Crystal record: HfWO4 (I41md)

This crystal was modelled from IrO2 (P42/mnm) by replacing 50% of the Ir by W in an ordered pattern, then replacing Ir by Hf.

How was it computed?
VASP relaxed the cell in r2SCAN, with PBE PAW potentials (O, Hf_pv, W_sv), a 520 eV cutoff, Gaussian smearing of 0.1 eV. A copy was also relaxed with the machine-learned potential SevenNet-0.

Computing times, on virtual CPUs of a shared Intel Xeon server
Method | k-points | One run
r2SCAN (VASP) | 7×7×7 | not given
r2SCAN (GPAW) | 7×7×7 | 6.2 min on 8 CPUs
TPSS (VASP) | 7×7×7 | not given
mBEEF (VASP) | 7×7×7 | not given
HSE06 (VASP) | 6×6×6 | not given
SevenNet-0 | n/a | under 1 s on 1 CPU
One run is the wall time to compute the 12-atom cell from scratch, at fixed geometry with those k-points, plus any analysis of its bands, orbitals and charges, which differs between methods. HSE06 (VASP) takes its exact exchange from every second k-point along each axis.

The density of states is a broadened average over interpolated bands, and can be 20% or more from the value at the Fermi level itself.

Where are the atoms?
The crystal is tetragonal (I41md). Its primitive cell in POSCAR format:
HfWO4
1.0
-3.4166 -3.0454 -3.4166
3.4166 -3.0454 -3.4166
3.4166 -3.0454 3.4166
O W Hf
8 2 2
Direct
0.9832 0.2828 0.7004
0.505 0.3012 0.2038
0.9832 0.7172 0.266
0.505 0.6988 0.8063
0.9538 0.8012 0.755
0.4504 0.7828 0.2332
0.5563 0.1988 0.755
0.016 0.2172 0.2332
0.0181 0 0.0181
0.7681 0.5 0.2681
0.5054 0 0.5054
0.2554 0.5 0.7554

What does the calculation predict?
Property | r2SCAN | SevenNet-0
Formation energy (eV/atom) | −2.816 | n/a
Volume per atom (Å³) | 11.85 | 12.65
Density of states within 0.4 eV of E_F (states/eV per atom) | 0.37 | n/a

It has no band gap in r2SCAN, and the states at the Fermi level are mainly W d.

What is known of its stability?
At 0 K, SevenNet-0 finds it unstable, with imaginary vibration at the zone centre (down to 100i cm⁻¹).